Relaxed structures: Ga4P3Sb

In Ga4P3Sb, every Ga atom was replaced by B, Al or In. Each began in the structure of Ga4P3Sb, and the atoms and the lattice relaxed within its symmetry.

Ga4P3Sb (P3m1), relaxed in LDA (Quantum ESPRESSO):
{"group": "P3m1", "cell": {"a": 3.913, "c": 12.932}, "sites": [["Ga", "1b", "1/3", "2/3", 0.5058], ["Ga", "1b", "1/3", "2/3", 0.9824], ["Ga", "1c", "2/3", "1/3", 0.2691], ["Ga", "1c", "2/3", "1/3", 0.7442], ["P", "1b", "1/3", "2/3", 0.6875], ["P", "1c", "2/3", "1/3", 0.4486], ["P", "1c", "2/3", "1/3", 0.9263], ["Sb", "1b", "1/3", "2/3", 0.1842]]}

Ga4P3Sb (P3m1), relaxed in rMS-RPBEl (VASP):
{"group": "P3m1", "cell": {"a": 3.999, "c": 13.153}, "sites": [["Ga", "1b", "1/3", "2/3", 0.506], ["Ga", "1b", "1/3", "2/3", 0.9817], ["Ga", "1c", "2/3", "1/3", 0.2688], ["Ga", "1c", "2/3", "1/3", 0.7439], ["P", "1b", "1/3", "2/3", 0.6876], ["P", "1c", "2/3", "1/3", 0.4488], ["P", "1c", "2/3", "1/3", 0.9262], ["Sb", "1b", "1/3", "2/3", 0.185]]}

Ga4P3Sb (P3m1), relaxed in PBE0-1/3 (our DFT code):
{"group": "P3m1", "cell": {"a": 3.952, "c": 13.086}, "sites": [["Ga", "1b", "1/3", "2/3", 0.5053], ["Ga", "1b", "1/3", "2/3", 0.9839], ["Ga", "1c", "2/3", "1/3", 0.2678], ["Ga", "1c", "2/3", "1/3", 0.7449], ["P", "1b", "1/3", "2/3", 0.6869], ["P", "1c", "2/3", "1/3", 0.4476], ["P", "1c", "2/3", "1/3", 0.9265], ["Sb", "1b", "1/3", "2/3", 0.1851]]}

Ga4P3Sb (P3m1), relaxed in HSE06 (VASP):
{"group": "P3m1", "cell": {"a": 3.965, "c": 13.124}, "sites": [["Ga", "1b", "1/3", "2/3", 0.5053], ["Ga", "1b", "1/3", "2/3", 0.9839], ["Ga", "1c", "2/3", "1/3", 0.2678], ["Ga", "1c", "2/3", "1/3", 0.7448], ["P", "1b", "1/3", "2/3", 0.6868], ["P", "1c", "2/3", "1/3", 0.4476], ["P", "1c", "2/3", "1/3", 0.9264], ["Sb", "1b", "1/3", "2/3", 0.1853]]}

Ga4P3Sb (P3m1), relaxed in WC (SIESTA):
{"group": "P3m1", "cell": {"a": 3.98, "c": 13.135}, "sites": [["Ga", "1b", "1/3", "2/3", 0.5057], ["Ga", "1b", "1/3", "2/3", 0.9824], ["Ga", "1c", "2/3", "1/3", 0.2689], ["Ga", "1c", "2/3", "1/3", 0.7441], ["P", "1b", "1/3", "2/3", 0.6875], ["P", "1c", "2/3", "1/3", 0.4487], ["P", "1c", "2/3", "1/3", 0.9262], ["Sb", "1b", "1/3", "2/3", 0.1845]]}

B4P3Sb (P3m1), relaxed in r2SCAN (our DFT code):
{"group": "P3m1", "cell": {"a": 3.322, "c": 11.055}, "sites": [["B", "1b", "1/3", "2/3", 0.5057], ["B", "1b", "1/3", "2/3", 0.9811], ["B", "1c", "2/3", "1/3", 0.272], ["B", "1c", "2/3", "1/3", 0.7442], ["P", "1b", "1/3", "2/3", 0.6854], ["P", "1c", "2/3", "1/3", 0.4467], ["P", "1c", "2/3", "1/3", 0.9247], ["Sb", "1b", "1/3", "2/3", 0.1882]]}

B4P3Sb (P3m1), relaxed in PBEsol (our DFT code):
{"group": "P3m1", "cell": {"a": 3.306, "c": 11.005}, "sites": [["B", "1b", "1/3", "2/3", 0.506], ["B", "1b", "1/3", "2/3", 0.9803], ["B", "1c", "2/3", "1/3", 0.2727], ["B", "1c", "2/3", "1/3", 0.744], ["P", "1b", "1/3", "2/3", 0.6858], ["P", "1c", "2/3", "1/3", 0.4477], ["P", "1c", "2/3", "1/3", 0.9244], ["Sb", "1b", "1/3", "2/3", 0.1871]]}

B4P3Sb (P3m1), relaxed in LDA (Quantum ESPRESSO):
{"group": "P3m1", "cell": {"a": 3.287, "c": 10.94}, "sites": [["B", "1b", "1/3", "2/3", 0.506], ["B", "1b", "1/3", "2/3", 0.9804], ["B", "1c", "2/3", "1/3", 0.2726], ["B", "1c", "2/3", "1/3", 0.744], ["P", "1b", "1/3", "2/3", 0.6858], ["P", "1c", "2/3", "1/3", 0.4476], ["P", "1c", "2/3", "1/3", 0.9245], ["Sb", "1b", "1/3", "2/3", 0.1871]]}

B4P3Sb (P3m1), relaxed in rMS-RPBEl (VASP):
{"group": "P3m1", "cell": {"a": 3.333, "c": 11.101}, "sites": [["B", "1b", "1/3", "2/3", 0.5059], ["B", "1b", "1/3", "2/3", 0.98], ["B", "1c", "2/3", "1/3", 0.2731], ["B", "1c", "2/3", "1/3", 0.744], ["P", "1b", "1/3", "2/3", 0.6854], ["P", "1c", "2/3", "1/3", 0.4474], ["P", "1c", "2/3", "1/3", 0.9244], ["Sb", "1b", "1/3", "2/3", 0.1878]]}

B4P3Sb (P3m1), relaxed in PBE0-1/3 (our DFT code):
{"group": "P3m1", "cell": {"a": 3.305, "c": 10.99}, "sites": [["B", "1b", "1/3", "2/3", 0.5055], ["B", "1b", "1/3", "2/3", 0.9814], ["B", "1c", "2/3", "1/3", 0.2714], ["B", "1c", "2/3", "1/3", 0.7443], ["P", "1b", "1/3", "2/3", 0.6855], ["P", "1c", "2/3", "1/3", 0.4468], ["P", "1c", "2/3", "1/3", 0.9249], ["Sb", "1b", "1/3", "2/3", 0.1881]]}

B4P3Sb (P3m1), relaxed in HSE06 (VASP):
{"group": "P3m1", "cell": {"a": 3.31, "c": 11.011}, "sites": [["B", "1b", "1/3", "2/3", 0.5057], ["B", "1b", "1/3", "2/3", 0.9808], ["B", "1c", "2/3", "1/3", 0.2722], ["B", "1c", "2/3", "1/3", 0.7441], ["P", "1b", "1/3", "2/3", 0.6855], ["P", "1c", "2/3", "1/3", 0.447], ["P", "1c", "2/3", "1/3", 0.9246], ["Sb", "1b", "1/3", "2/3", 0.1881]]}

B4P3Sb (P3m1), relaxed in WC (SIESTA):
{"group": "P3m1", "cell": {"a": 3.334, "c": 11.087}, "sites": [["B", "1b", "1/3", "2/3", 0.5059], ["B", "1b", "1/3", "2/3", 0.9805], ["B", "1c", "2/3", "1/3", 0.2721], ["B", "1c", "2/3", "1/3", 0.7441], ["P", "1b", "1/3", "2/3", 0.6859], ["P", "1c", "2/3", "1/3", 0.4476], ["P", "1c", "2/3", "1/3", 0.9247], ["Sb", "1b", "1/3", "2/3", 0.1872]]}

Al4P3Sb (P3m1), relaxed in r2SCAN (our DFT code):
{"group": "P3m1", "cell": {"a": 3.981, "c": 13.147}, "sites": [["Al", "1b", "1/3", "2/3", 0.506], ["Al", "1b", "1/3", "2/3", 0.9819], ["Al", "1c", "2/3", "1/3", 0.2688], ["Al", "1c", "2/3", "1/3", 0.7445], ["P", "1b", "1/3", "2/3", 0.6875], ["P", "1c", "2/3", "1/3", 0.4494], ["P", "1c", "2/3", "1/3", 0.926], ["Sb", "1b", "1/3", "2/3", 0.1838]]}

Al4P3Sb (P3m1), relaxed in PBEsol (our DFT code):
{"group": "P3m1", "cell": {"a": 3.973, "c": 13.107}, "sites": [["Al", "1b", "1/3", "2/3", 0.506], ["Al", "1b", "1/3", "2/3", 0.9815], ["Al", "1c", "2/3", "1/3", 0.2691], ["Al", "1c", "2/3", "1/3", 0.7443], ["P", "1b", "1/3", "2/3", 0.6877], ["P", "1c", "2/3", "1/3", 0.45], ["P", "1c", "2/3", "1/3", 0.926], ["Sb", "1b", "1/3", "2/3", 0.1834]]}

Al4P3Sb (P3m1), relaxed in LDA (Quantum ESPRESSO):
{"group": "P3m1", "cell": {"a": 3.944, "c": 13.015}, "sites": [["Al", "1b", "1/3", "2/3", 0.5059], ["Al", "1b", "1/3", "2/3", 0.9818], ["Al", "1c", "2/3", "1/3", 0.2688], ["Al", "1c", "2/3", "1/3", 0.7444], ["P", "1b", "1/3", "2/3", 0.6877], ["P", "1c", "2/3", "1/3", 0.4497], ["P", "1c", "2/3", "1/3", 0.9262], ["Sb", "1b", "1/3", "2/3", 0.1834]]}

Al4P3Sb (P3m1), relaxed in rMS-RPBEl (VASP):
{"group": "P3m1", "cell": {"a": 4.006, "c": 13.23}, "sites": [["Al", "1b", "1/3", "2/3", 0.506], ["Al", "1b", "1/3", "2/3", 0.9815], ["Al", "1c", "2/3", "1/3", 0.2693], ["Al", "1c", "2/3", "1/3", 0.7443], ["P", "1b", "1/3", "2/3", 0.6875], ["P", "1c", "2/3", "1/3", 0.4498], ["P", "1c", "2/3", "1/3", 0.9258], ["Sb", "1b", "1/3", "2/3", 0.1838]]}

Al4P3Sb (P3m1), relaxed in PBE0-1/3 (our DFT code):
{"group": "P3m1", "cell": {"a": 3.968, "c": 13.101}, "sites": [["Al", "1b", "1/3", "2/3", 0.5059], ["Al", "1b", "1/3", "2/3", 0.9819], ["Al", "1c", "2/3", "1/3", 0.2688], ["Al", "1c", "2/3", "1/3", 0.7444], ["P", "1b", "1/3", "2/3", 0.6875], ["P", "1c", "2/3", "1/3", 0.4495], ["P", "1c", "2/3", "1/3", 0.926], ["Sb", "1b", "1/3", "2/3", 0.1838]]}

Al4P3Sb (P3m1), relaxed in HSE06 (VASP):
{"group": "P3m1", "cell": {"a": 3.976, "c": 13.126}, "sites": [["Al", "1b", "1/3", "2/3", 0.506], ["Al", "1b", "1/3", "2/3", 0.9816], ["Al", "1c", "2/3", "1/3", 0.2691], ["Al", "1c", "2/3", "1/3", 0.7443], ["P", "1b", "1/3", "2/3", 0.6875], ["P", "1c", "2/3", "1/3", 0.4497], ["P", "1c", "2/3", "1/3", 0.9259], ["Sb", "1b", "1/3", "2/3", 0.1838]]}

Al4P3Sb (P3m1), relaxed in WC (SIESTA):
{"group": "P3m1", "cell": {"a": 3.996, "c": 13.179}, "sites": [["Al", "1b", "1/3", "2/3", 0.5058], ["Al", "1b", "1/3", "2/3", 0.9817], ["Al", "1c", "2/3", "1/3", 0.269], ["Al", "1c", "2/3", "1/3", 0.7443], ["P", "1b", "1/3", "2/3", 0.6876], ["P", "1c", "2/3", "1/3", 0.4498], ["P", "1c", "2/3", "1/3", 0.9261], ["Sb", "1b", "1/3", "2/3", 0.1836]]}

In4P3Sb (P3m1), relaxed in r2SCAN (our DFT code):
{"group": "P3m1", "cell": {"a": 4.277, "c": 14.121}, "sites": [["In", "1b", "1/3", "2/3", 0.5053], ["In", "1b", "1/3", "2/3", 0.9837], ["In", "1c", "2/3", "1/3", 0.2675], ["In", "1c", "2/3", "1/3", 0.7447], ["P", "1b", "1/3", "2/3", 0.6875], ["P", "1c", "2/3", "1/3", 0.4483], ["P", "1c", "2/3", "1/3", 0.927], ["Sb", "1b", "1/3", "2/3", 0.184]]}

In4P3Sb (P3m1), relaxed in PBEsol (our DFT code):
{"group": "P3m1", "cell": {"a": 4.257, "c": 14.03}, "sites": [["In", "1b", "1/3", "2/3", 0.5058], ["In", "1b", "1/3", "2/3", 0.9823], ["In", "1c", "2/3", "1/3", 0.2685], ["In", "1c", "2/3", "1/3", 0.7438], ["P", "1b", "1/3", "2/3", 0.6882], ["P", "1c", "2/3", "1/3", 0.4492], ["P", "1c", "2/3", "1/3", 0.9267], ["Sb", "1b", "1/3", "2/3", 0.1834]]}

In4P3Sb (P3m1), relaxed in LDA (Quantum ESPRESSO):
{"group": "P3m1", "cell": {"a": 4.213, "c": 13.894}, "sites": [["In", "1b", "1/3", "2/3", 0.5058], ["In", "1b", "1/3", "2/3", 0.9825], ["In", "1c", "2/3", "1/3", 0.2684], ["In", "1c", "2/3", "1/3", 0.7439], ["P", "1b", "1/3", "2/3", 0.6882], ["P", "1c", "2/3", "1/3", 0.4491], ["P", "1c", "2/3", "1/3", 0.9268], ["Sb", "1b", "1/3", "2/3", 0.1833]]}

In4P3Sb (P3m1), relaxed in rMS-RPBEl (VASP):
{"group": "P3m1", "cell": {"a": 4.305, "c": 14.205}, "sites": [["In", "1b", "1/3", "2/3", 0.5053], ["In", "1b", "1/3", "2/3", 0.9839], ["In", "1c", "2/3", "1/3", 0.2667], ["In", "1c", "2/3", "1/3", 0.745], ["P", "1b", "1/3", "2/3", 0.6877], ["P", "1c", "2/3", "1/3", 0.4479], ["P", "1c", "2/3", "1/3", 0.9273], ["Sb", "1b", "1/3", "2/3", 0.1841]]}

In4P3Sb (P3m1), relaxed in PBE0-1/3 (our DFT code):
{"group": "P3m1", "cell": {"a": 4.255, "c": 14.009}, "sites": [["In", "1b", "1/3", "2/3", 0.505], ["In", "1b", "1/3", "2/3", 0.9847], ["In", "1c", "2/3", "1/3", 0.2664], ["In", "1c", "2/3", "1/3", 0.7447], ["P", "1b", "1/3", "2/3", 0.6875], ["P", "1c", "2/3", "1/3", 0.448], ["P", "1c", "2/3", "1/3", 0.9272], ["Sb", "1b", "1/3", "2/3", 0.1845]]}

In4P3Sb (P3m1), relaxed in HSE06 (our DFT code):
{"group": "P3m1", "cell": {"a": 4.273, "c": 14.065}, "sites": [["In", "1b", "1/3", "2/3", 0.505], ["In", "1b", "1/3", "2/3", 0.9846], ["In", "1c", "2/3", "1/3", 0.2664], ["In", "1c", "2/3", "1/3", 0.7446], ["P", "1b", "1/3", "2/3", 0.6876], ["P", "1c", "2/3", "1/3", 0.448], ["P", "1c", "2/3", "1/3", 0.9272], ["Sb", "1b", "1/3", "2/3", 0.1846]]}

In4P3Sb (P3m1), relaxed in WC (SIESTA):
{"group": "P3m1", "cell": {"a": 4.285, "c": 14.114}, "sites": [["In", "1b", "1/3", "2/3", 0.5057], ["In", "1b", "1/3", "2/3", 0.9827], ["In", "1c", "2/3", "1/3", 0.2681], ["In", "1c", "2/3", "1/3", 0.7439], ["P", "1b", "1/3", "2/3", 0.6881], ["P", "1c", "2/3", "1/3", 0.4491], ["P", "1c", "2/3", "1/3", 0.9268], ["Sb", "1b", "1/3", "2/3", 0.1835]]}

Al4P3Sb (P3m1), held on the lattice of Ga4P3Sb, relaxed in r2SCAN (our DFT code):
{"group": "P3m1", "cell": {"a": 3.962, "c": 13.098}, "sites": [["Al", "1b", "1/3", "2/3", 0.506], ["Al", "1b", "1/3", "2/3", 0.9819], ["Al", "1c", "2/3", "1/3", 0.269], ["Al", "1c", "2/3", "1/3", 0.7445], ["P", "1b", "1/3", "2/3", 0.6875], ["P", "1c", "2/3", "1/3", 0.4495], ["P", "1c", "2/3", "1/3", 0.926], ["Sb", "1b", "1/3", "2/3", 0.1835]]}

Al4P3Sb (P3m1), held on the lattice of Ga4P3Sb, relaxed in PBEsol (our DFT code):
{"group": "P3m1", "cell": {"a": 3.95, "c": 13.05}, "sites": [["Al", "1b", "1/3", "2/3", 0.506], ["Al", "1b", "1/3", "2/3", 0.9814], ["Al", "1c", "2/3", "1/3", 0.2693], ["Al", "1c", "2/3", "1/3", 0.7443], ["P", "1b", "1/3", "2/3", 0.6878], ["P", "1c", "2/3", "1/3", 0.4501], ["P", "1c", "2/3", "1/3", 0.926], ["Sb", "1b", "1/3", "2/3", 0.183]]}

Al4P3Sb (P3m1), held on the lattice of Ga4P3Sb, relaxed in LDA (Quantum ESPRESSO):
{"group": "P3m1", "cell": {"a": 3.913, "c": 12.932}, "sites": [["Al", "1b", "1/3", "2/3", 0.506], ["Al", "1b", "1/3", "2/3", 0.9817], ["Al", "1c", "2/3", "1/3", 0.2691], ["Al", "1c", "2/3", "1/3", 0.7444], ["P", "1b", "1/3", "2/3", 0.6878], ["P", "1c", "2/3", "1/3", 0.4499], ["P", "1c", "2/3", "1/3", 0.9262], ["Sb", "1b", "1/3", "2/3", 0.1829]]}

Al4P3Sb (P3m1), held on the lattice of Ga4P3Sb, relaxed in rMS-RPBEl (VASP):
{"group": "P3m1", "cell": {"a": 3.999, "c": 13.148}, "sites": [["Al", "1b", "1/3", "2/3", 0.5059], ["Al", "1b", "1/3", "2/3", 0.9812], ["Al", "1c", "2/3", "1/3", 0.2693], ["Al", "1c", "2/3", "1/3", 0.7442], ["P", "1b", "1/3", "2/3", 0.6877], ["P", "1c", "2/3", "1/3", 0.4501], ["P", "1c", "2/3", "1/3", 0.926], ["Sb", "1b", "1/3", "2/3", 0.1837]]}

Al4P3Sb (P3m1), held on the lattice of Ga4P3Sb, relaxed in PBE0-1/3 (our DFT code):
{"group": "P3m1", "cell": {"a": 3.953, "c": 13.086}, "sites": [["Al", "1b", "1/3", "2/3", 0.506], ["Al", "1b", "1/3", "2/3", 0.982], ["Al", "1c", "2/3", "1/3", 0.269], ["Al", "1c", "2/3", "1/3", 0.7445], ["P", "1b", "1/3", "2/3", 0.6875], ["P", "1c", "2/3", "1/3", 0.4495], ["P", "1c", "2/3", "1/3", 0.926], ["Sb", "1b", "1/3", "2/3", 0.1836]]}

Al4P3Sb (P3m1), held on the lattice of Ga4P3Sb, relaxed in HSE06 (VASP):
{"group": "P3m1", "cell": {"a": 3.965, "c": 13.123}, "sites": [["Al", "1b", "1/3", "2/3", 0.5061], ["Al", "1b", "1/3", "2/3", 0.9817], ["Al", "1c", "2/3", "1/3", 0.2693], ["Al", "1c", "2/3", "1/3", 0.7444], ["P", "1b", "1/3", "2/3", 0.6875], ["P", "1c", "2/3", "1/3", 0.4497], ["P", "1c", "2/3", "1/3", 0.9258], ["Sb", "1b", "1/3", "2/3", 0.1836]]}

Al4P3Sb (P3m1), held on the lattice of Ga4P3Sb, relaxed in WC (SIESTA):
{"group": "P3m1", "cell": {"a": 3.98, "c": 13.136}, "sites": [["Al", "1b", "1/3", "2/3", 0.5059], ["Al", "1b", "1/3", "2/3", 0.9816], ["Al", "1c", "2/3", "1/3", 0.2692], ["Al", "1c", "2/3", "1/3", 0.7443], ["P", "1b", "1/3", "2/3", 0.6877], ["P", "1c", "2/3", "1/3", 0.4499], ["P", "1c", "2/3", "1/3", 0.9261], ["Sb", "1b", "1/3", "2/3", 0.1834]]}
